Relaxed structures: Ge3SiO8

In Ge3SiO8, a fraction x of the Ge atoms was replaced by Sn. Every composition used one cell of 12 atoms with 3 of these sites, and the atoms and the lattice relaxed.

SnGe2SiO8 (C2), relaxed in r2SCAN (VASP):
{"group": "C2", "cell": {"a": 7.043, "b": 7.012, "c": 7.339, "beta": 90.2}, "sites": [["Ge", "4c", 0.1705, 0.9989, 0.7687], ["O", "4c", 0.0199, 0.1943, 0.7364], ["O", "4c", 0.0368, 0.7963, 0.8184], ["O", "4c", 0.1816, 0.5344, 0.0438], ["O", "4c", 0.219, 0.4819, 0.4446], ["Si", "2a", 0, 0.6689, 0], ["Sn", "2b", 0, 0.3195, 0.5]]}

Sn3SiO8 (C2), relaxed in r2SCAN (VASP):
{"group": "C2", "cell": {"a": 5.69, "b": 5.679, "c": 9.5, "beta": 90.99}, "sites": [["O", "4c", 0.0018, 0.2494, 0.1738], ["O", "4c", 0.0067, 0.7399, 0.7174], ["O", "4c", 0.2362, 0.4949, 0.9806], ["O", "4c", 0.2476, 0.9903, 0.4494], ["Si", "2a", 0, 0.3295, 0], ["Sn", "2b", 0, 0.7386, 0.5], ["Sn", "4c", 0.2349, 0.9915, 0.2306]]}
